Computed properties of Mg2TiAu2Ga2 (R-3m)

This crystal was derived from Mg2ScAu2Ga2 (R-3m) by replacing Sc by Hf, then replacing Hf by Ti.

r2SCAN: meta-GGA DFT (VASP), gave the structure
PET-MAD-S 1.6: machine-learned potential, relaxed for itself
SCAN+rVV10: meta-GGA DFT (VASP), relaxed for itself

Computing times, on virtual CPUs of a shared Intel Xeon server
Method | k-points | One run
r2SCAN (VASP) | 9×9×9 | not given
r2SCAN (GPAW) | 9×9×9 | 10 min on 8 CPUs
LAK (VASP) | 9×9×9 | not given
SCAN+rVV10 (VASP) | 9×9×9 | not given
PET-MAD-S 1.6 | n/a | under 1 s on 1 CPU
One run is the wall time to compute the 7-atom cell from scratch, at fixed geometry with those k-points, plus any analysis of its bands, orbitals and charges, which differs between methods.

SCAN+rVV10 is the meta-GGA SCAN with nonlocal correlation for dispersion forces. The density of states is a broadened average over interpolated bands, and can be 20% or more from the value at the Fermi level itself.

The crystal is trigonal (R-3m). Its primitive cell in extended XYZ format, in Å:
7
Lattice="-2.1722 3.7624 0 2.1722 3.7624 0 -2.1722 -1.2541 -7.6609" pbc="T T T"
Mg 0 2.508 -4.652
Mg -2.172 3.762 -3.009
Ti 0 0 0
Ga -2.172 1.254 -6.444
Ga 0 5.017 -1.217
Au 0 2.508 -1.814
Au -2.172 3.762 -5.847

Property | Method and value
Formation energy (eV/atom) | r2SCAN gives −0.444, PET-MAD-S 1.6 gives −0.438, SCAN+rVV10 gives −0.597
Volume per atom (Å³) | r2SCAN gives 17.89, PET-MAD-S 1.6 gives 17.77, SCAN+rVV10 gives 17.32
Bulk modulus (GPa) | PET-MAD-S 1.6 gives 99
Density of states at E_F (states/eV per atom) | r2SCAN gives 0.50, SCAN+rVV10 gives 0.48

It has no band gap in r2SCAN, and the states at the Fermi level are mainly Ti d.

At 0 K, PET-MAD-S 1.6 finds no imaginary vibration in a supercell of 28 atoms.